Crystal record: Ba2Sr2BiSb (Imm2)

Ba2Sr2BiSb was derived from Ba4BiSb (I4mm; itself made from Ba2Bi by substitution) by replacing 50% of the Ba by Sr in an ordered pattern.

The geometry is from PBEsol (GPAW, 550 eV cutoff) under symmetry constraints. Single-point runs followed with LAK (VASP). Values from the machine-learned potential SevenNet-0 and LDA (VASP) follow a separate relaxation.

Computing times, on virtual CPUs of a shared server
Method | k-points | One run
PBEsol (GPAW) | 7×7×7 | 4.3 min on 8 CPUs
LDA (VASP) | 7×7×7 | not given
LAK (VASP) | 7×7×7 | not given
HSE06 (VASP) | 4×4×4 | not given
SevenNet-0 | n/a | under 1 s on 1 CPU
One run is the wall time to compute the 6-atom cell from scratch, at fixed geometry with those k-points, plus any analysis of its bands, orbitals and charges, which differs between methods.

The density of states is a broadened average over interpolated bands, and can be 20% or more from the value at the Fermi level itself.

Property | Method and value
Formation energy (eV/atom) | PBEsol gives −0.827, SevenNet-0 gives −0.872, LDA gives −0.852
Volume per atom (Å³) | PBEsol gives 39.91, SevenNet-0 gives 42.42, LDA gives 38.51
Bulk modulus (GPa) | SevenNet-0 gives 22
Density of states within 0.4 eV of E_F (states/eV per atom) | PBEsol gives 0.51, LAK gives 0.40, LDA gives 0.53

It has no band gap in PBEsol, and the states at the Fermi level are mainly Sr d and Ba d.

At 0 K, local-orbital LDA in the program SIESTA finds no imaginary vibration at the zone centre, though SevenNet-0 finds a vibration that is very soft or unstable. Its PBEsol energy of mixing from Ba4BiSb and Sr4BiSb in the I4mm structure is +16 meV/atom.

The crystal is orthorhombic (Imm2). Its primitive cell in extended XYZ format, in Å:
6
Lattice="0 -5.1549 0 -5.0786 0 0 2.5393 -2.5774 -9.1468" pbc="T T T"
Sb -2.539 -2.577 -6.693
Sr -2.539 -5.155 -0.002
Sr -2.539 -2.577 -3.282
Ba 0 -5.155 -5.881
Ba -2.539 -5.155 -9.13
Bi 0 -5.155 -2.452